Computed properties of HfTa2O7 (Pa-3)

HfTa2O7 was modelled from HfV2O7 (Pa-3) by replacing V by Ta.

Structure relaxed by r2SCAN in a DFT program. Also run on that structure: the hybrid HSE06. Relaxed separately: PBEsol and the machine-learned potential PET-OMAD-S+D3(BJ).

Computing times, on virtual CPUs of a shared Intel Xeon server
Method | k-points | One run
r2SCAN | 2×2×2 | 73 s on 2 CPUs
PBEsol | 2×2×2 | 1.8 min on 2 CPUs
r2SCAN+D3(BJ)-ATM | 2×2×2 | 48 s on 4 CPUs
HISS | 1×1×1 | 50 s on 2 CPUs
HSE06 | 1×1×1 | 59 s on 2 CPUs
PET-OMAD-S+D3(BJ) | n/a | 1.3 s on 1 CPU
One run is the wall time to compute the 40-atom cell from scratch, at fixed geometry with those k-points, plus any analysis of its bands, orbitals and charges, which differs between methods.

{"space_group": "Pa-3 (No. 205)", "abc_angstrom": [9.199, 9.199, 9.199], "angles": [90, 90, 90], "sites": [["O", "4b", 0, 0, 0.5], ["O", "24d", 0.1905, 0.4003, 0.434], ["Ta", "8c", 0.3806, 0.3806, 0.3806], ["Hf", "4a", 0, 0, 0]]}

Hf has 6 O at 2.07 Å; Ta has 4 O at 1.83 to 1.90 Å.

At 0 K, r2SCAN finds no imaginary vibration at the zone centre.

Band gap (eV): r2SCAN gives 4.79, HSE06 gives 5.84, PBEsol gives 4.19
Formation energy (eV/atom): r2SCAN gives −3.176, PBEsol gives −2.965
Volume per atom (Å³): r2SCAN gives 19.46, PBEsol gives 19.52, PET-OMAD-S+D3(BJ) gives 19.08
Mean static permittivity: r2SCAN gives 8.4, PBEsol gives 8.9
Bulk modulus (GPa): PBEsol gives 56, PET-OMAD-S+D3(BJ) gives 45
Harmonic-mean electron mass (m_e): r2SCAN gives 0.761, PBEsol gives 0.730
Harmonic-mean hole mass (m_e): r2SCAN gives 4.87, PBEsol gives 5.55
Long-wavelength refractive index: r2SCAN gives 1.76, PBEsol gives 1.81

In r2SCAN the gap is direct; the valence edge is mainly O p; the conduction edge is mainly Ta d and Hf d.